Magnetic moments of Sr2MnSeO6 (C2/m)

The starting structure is that of Sr2CuTeO6 (I4/m), with Cu replaced by Mn, and Te replaced by Se.

Method
VASP relaxed the atoms and the lattice in PBE+U, with PBE PAW potentials (O, Mn_pv, Se, Sr_sv), a 520 eV cutoff, Gaussian smearing of 0.05 eV, U = 3.9 eV on Mn d and 4×4×3 k-points along the computed cell's own vectors. r2SCAN was run once at that geometry, with no U, from the same starting spins. The spins are collinear and spin–orbit coupling is left out, so no moment has an orbital part. An atom's moment is the part within a sphere round it, so the atoms' moments needn't add up to the cell's. In a test, such moments on V to Ni lay typically 0.2 to 0.4 μB from measured ordered moments. In a test, a search of spin orders like the one below ended with antiparallel spins for three in four known antiferromagnets, and with parallel ones for seven in eight ferromagnets.

Computing times, on virtual CPUs of a shared Intel Xeon server
Method | k-points | Work | Runs | Total CPU time
PBE+U (VASP) | 4×4×3 | 1 cell of 20 atoms, relaxed | 8 | 3.8 h
r2SCAN (VASP) | 4×4×3 | 1 cell of 20 atoms, fixed geometry | 1 | 38 min
A total includes any relaxation, mostly from another method's geometry, and further runs for band edges, spin states, other properties or references, whose cells and meshes can differ.

The relaxed crystal lies within 0.1 Å of the higher symmetry I4/m. In a test of crystals so near a higher symmetry, about one in twenty had stopped over 1 meV per atom short of its minimum. The PBE+U formation energy is against the pure elements, each relaxed by the same method but with no U on Mn. It includes the fitted corrections of Wang et al. (2021) that the Materials Project uses: −0.687 eV for each O and −1.668 eV for each Mn. In a test on known compounds, such values lay typically 0.05 eV per atom from measured enthalpies, and over 0.18 in one case of ten. It doesn't show whether the crystal is stable against other compounds.

Results
Property | Method and value
Net spin moment of the 20-atom cell | PBE+U gives 0.00 μB, r2SCAN gives 0.00 μB
Formation energy | PBE+U gives −2.295 eV/atom
Volume | PBE+U gives 12.43 Å³ per atom

In PBE+U the state given has antiparallel spins that cancel, and a gap at the computed k-points. Its spins started with sizes of 5 μB on Mn. The cell was doubled to hold this order. The crystal was first relaxed from a start with parallel spins, and two other patterns of signs were then tried at that geometry. The lower lay 52 meV per atom of Mn below the first state, so it was relaxed in its turn and is the one given. The first had parallel spins, with a net moment of 10.00 μB for this cell. An order that wasn't tried may lie lower. The relaxation kept the symmetry of the atoms and their starting spins. Any distortions of under 0.02 Å were then averaged out. The crystal started in the space group I4/m and ended in C2/m. That change may belong to this one state at 0 K, and need not be seen in a sample.

Structure
The crystal is monoclinic (C2/m). Its 20-atom cell in POSCAR format:
Sr2MnSeO6
1.0
-2.7911 2.791 -4.0032
2.7911 -2.791 -4.0032
-5.5633 -5.5631 0
O Mn Se Sr
12 2 2 4
Direct
0.0321 0.9679 0.7328
0.7321 0.2679 0.9678
0.7679 0.2321 0.5322
0.4679 0.5321 0.7672
0.2687 0.2687 0
0.7313 0.7313 0
0.5321 0.4679 0.2328
0.2321 0.7679 0.4678
0.2679 0.7321 0.0322
0.9679 0.0321 0.2672
0.7687 0.7687 0.5
0.2313 0.2313 0.5
0 0 0
0.5 0.5 0.5
0.5 0.5 0
0 0 0.5
0.0001 0.5001 0.75
0.4999 0.9999 0.75
0.5001 0.0001 0.25
0.9999 0.4999 0.25

Spin moments in μB, in the same order of atoms:
PBE+U: −0.02 0.01 −0.01 0.02 0.01 0.01 0.02 −0.01 0.01 −0.02 −0.01 −0.01 4.50 −4.50 0.02 −0.02 0.00 0.00 0.00 0.00
r2SCAN: −0.02 0.02 −0.02 0.02 0.01 0.01 0.02 −0.02 0.02 −0.02 −0.01 −0.01 4.35 −4.35 0.03 −0.03 0.00 0.00 0.00 0.00